Bi3InS6 (Cmc21)

The starting structure is a calculated one from the Alexandria database (agm003572281).

How was it computed?
r2SCAN: meta-GGA DFT (VASP), gave the structure
HSE06: hybrid DFT (VASP), at the r2SCAN geometry
PBEsol: plane-wave DFT (VASP), relaxed for itself
PET-MAD-S 1.6: machine-learned potential, relaxed for itself

Computing times, on virtual CPUs of a shared Intel Xeon server
Method | k-points | One run
r2SCAN (VASP) | 2×2×3 | not given
r2SCAN (GPAW) | 2×2×3 | 28 min on 8 CPUs
PBEsol (VASP) | 2×2×3 | not given
mBJ (VASP) | 2×2×3 | not given
HSE06 (VASP) | 1×1×2 | not given
HSEsol (VASP) | 1×1×2 | not given
PET-MAD-S 1.6 | n/a | under 1 s on 1 CPU
One run is the wall time to compute the 20-atom cell from scratch, at fixed geometry with those k-points, plus any analysis of its bands, orbitals and charges, which differs between methods.

The HSE06 k-mesh misses a band edge, which was reached by a step of 0.11 eV along the r2SCAN bands. Spin-orbit coupling is left out of the properties listed below, though the crystal holds Bi. The formation energy's elemental references include the S8 molecule.

Where are the atoms?
Orthorhombic, Cmc21 (No. 36), with a = 11.119 Å, b = 13.766 Å, c = 6.686 Å
S 4a (0, 0.7215, 0.257), 4a (0, 0.4622, 0.230), 8b (0.1612, 0.0287, 0.719), 8b (0.1702, 0.2298, 0.206)
In 4a (0, 0.3023, 0.397)
Bi 4a (0, 0.0999, 0.999), 8b (0.3116, 0.1037, 0.435)

In has 4 S at 2.43 to 2.49 Å; Bi has 7 S at 2.73 to 3.17 Å.

What does the calculation predict?
Property | Method and value
Band gap (eV) | r2SCAN gives 1.77, HSE06 gives 2.24, PBEsol gives 1.43
Formation energy (eV/atom) | r2SCAN gives −0.459, PBEsol gives −0.400, PET-MAD-S 1.6 gives −0.495
Volume per atom (Å³) | r2SCAN gives 25.58, PBEsol gives 24.88, PET-MAD-S 1.6 gives 25.60
Harmonic-mean electron mass (m_e) | r2SCAN gives 0.764, PBEsol gives 0.608

In r2SCAN the gap is indirect; the valence edge is mainly S p; the conduction edge is mainly Bi p and S p.

What is known of its stability?
At 0 K, PET-MAD-S 1.6 finds a vibration that is very soft or unstable.